Computed properties of Ge3Sn2Si3 (Cm)

This crystal was derived from Ge3Si5 (Cm; itself made from Si by substitution) by replacing 40% of the Si by Sn in an ordered pattern.

PBE: plane-wave DFT, gave the structure
PET-MAD-S 1.6: machine-learned potential, relaxed for itself

Computing times, on virtual CPUs of a shared Intel Xeon (Granite Rapids) server
Method | k-points | One run
PBE | 9×9×4 | 6.3 min on 1 CPU
PET-MAD-S 1.6 | n/a | under 1 s on 1 CPU
One run is the wall time to compute the 8-atom cell from scratch, at fixed geometry with those k-points, plus any analysis of its bands, orbitals and charges, which differs between methods.

The density of states is a broadened average over interpolated bands, and can be 20% or more from the value at the Fermi level itself.

The crystal is monoclinic (Cm). Its primitive cell in extended XYZ format, in Å:
8
Lattice="5.2211 -2.0661 -0.0036 5.2211 2.0661 -0.0036 -0.0069 0 9.9136" pbc="T T T"
Sn 8.394 0 0.08
Sn 7.223 0 4.865
Si 1.597 0 0.074
Si 5.267 0 3.084
Si 10.413 0 1.815
Ge 5.288 0 6.751
Ge 3.616 0 4.88
Ge 10.39 0 8.155

Formation energy (eV/atom): PBE gives 0.158, PET-MAD-S 1.6 gives 0.181
Volume per atom (Å³): PBE gives 26.74, PET-MAD-S 1.6 gives 25.94
Bulk modulus (GPa): PET-MAD-S 1.6 gives 60
Density of states within 0.4 eV of E_F (states/eV per atom): PBE gives 0.09

It has no band gap in PBE, and the states at the Fermi level are mainly Ge p, Si p and Sn p.

At 0 K, PET-MAD-S 1.6 finds no imaginary vibration in a supercell of 32 atoms. In PBE it is unstable against its elements.